Relaxed structures: Cu2CdGeSeS3

In Cu2CdGeSeS3, every Ge atom was replaced by Si, Ti, Sn or Pb. Each began in the structure of Cu2CdGeSeS3, and the atoms and the lattice relaxed within its symmetry.

Cu2CdGeSeS3 (P1), relaxed in r2SCAN (VASP):
8
Lattice="-0.0263 5.4632 -0.0031 5.4854 -0.0262 -0.0226 -2.7085 -2.7148 -5.5003" pbc="T T T"
Ge -0.022 0.029 -5.5
Cu -2.692 2.676 -5.429
S -1.22 -1.416 -4.218
S 1.235 1.437 -4.229
Cd 2.692 -0.064 -2.806
Cu 0.073 2.817 -2.831
Se 4.208 1.466 -1.321
S 1.263 3.973 -1.26

Cu2CdGeSeS3 (P1), relaxed in PBEsol (VASP):
8
Lattice="-0.0284 5.4229 -0.0015 5.4437 -0.0283 -0.0221 -2.6871 -2.6953 -5.4708" pbc="T T T"
Ge -0.024 0.026 -5.47
Cu -2.672 2.655 -5.398
S -1.226 -1.427 -4.185
S 1.237 1.442 -4.197
Cd 2.671 -0.064 -2.79
Cu 0.073 2.796 -2.817
Se 4.198 1.442 -1.32
S 1.231 3.956 -1.26

Cu2CdSiSeS3 (P1), relaxed in PBEsol (VASP):
8
Lattice="-0.0311 5.3674 0.0009 5.3924 -0.0309 -0.0264 -2.6558 -2.6686 -5.3942" pbc="T T T"
Si -0.022 0.029 -5.385
Cu -2.645 2.628 -5.327
S -1.161 -1.358 -4.17
S 1.18 1.374 -4.181
Cd 2.648 -0.073 -2.755
Cu 0.078 2.765 -2.779
Se 4.102 1.473 -1.267
S 1.273 3.863 -1.195

Cu2CdTiSeS3 (P1), relaxed in PBEsol (VASP):
8
Lattice="0.0013 5.4449 -0.0042 5.4996 0.0016 -0.0073 -2.7444 -2.7184 -5.421" pbc="T T T"
Ti -0.052 0.045 -5.374
Cu -2.67 2.633 -5.367
S -1.289 -1.454 -4.155
S 1.276 1.476 -4.169
Cu 0.058 2.798 -2.804
Cd 2.7 -0.023 -2.733
Se 4.244 1.48 -1.265
S 1.265 3.961 -1.283

Cu2CdSnSeS3 (P1), relaxed in PBEsol (VASP):
8
Lattice="-0.0193 5.5395 -0.0062 5.5557 -0.0192 -0.013 -2.7569 -2.7534 -5.5865" pbc="T T T"
Sn -0.032 0.028 -5.589
Cu -2.727 2.709 -5.511
S -1.346 -1.539 -4.206
S 1.341 1.558 -4.219
Cu 0.061 2.859 -2.877
Cd 2.723 -0.044 -2.835
Se 4.372 1.396 -1.403
S 1.18 4.126 -1.367

Cu2CdPbSeS3 (P1), relaxed in PBEsol (VASP):
8
Lattice="-0.0051 5.6277 -0.0143 5.6363 -0.0049 -0.0033 -2.8137 -2.7965 -5.6245" pbc="T T T"
Pb -0.047 0.041 -5.625
Cu -2.768 2.758 -5.556
S -1.444 -1.653 -4.173
S 1.439 1.671 -4.192
Cu 0.055 2.901 -2.89
Cd 2.762 -0.029 -2.848
Se 4.512 1.361 -1.46
S 1.126 4.275 -1.454

Cu2CdSnSeS3 (P1), held on the lattice of Cu2CdGeSeS3, relaxed in r2SCAN (VASP):
8
Lattice="-0.0255 5.4625 -0.0026 5.4854 -0.0254 -0.0232 -2.7083 -2.7154 -5.5011" pbc="T T T"
Cu -2.688 2.664 -5.417
S 1.316 1.526 -4.161
S -1.312 -1.507 -4.149
Cd 2.693 -0.052 -2.808
Cu 0.065 2.823 -2.83
Se 4.313 1.375 -1.385
S 1.174 4.067 -1.336
Sn 2.691 2.735 -0.013

Cu2CdSnSeS3 (P1), held on the lattice of Cu2CdGeSeS3, relaxed in PBEsol (VASP):
8
Lattice="-0.0288 5.4221 -0.0018 5.4435 -0.0287 -0.0225 -2.6865 -2.6943 -5.4707" pbc="T T T"
Cu -2.67 2.64 -5.388
S -1.318 -1.512 -4.115
S 1.312 1.527 -4.128
Cd 2.674 -0.048 -2.79
Cu 0.063 2.805 -2.817
Se 4.302 1.353 -1.382
S 1.148 4.047 -1.337
Sn 2.666 2.71 -0.013
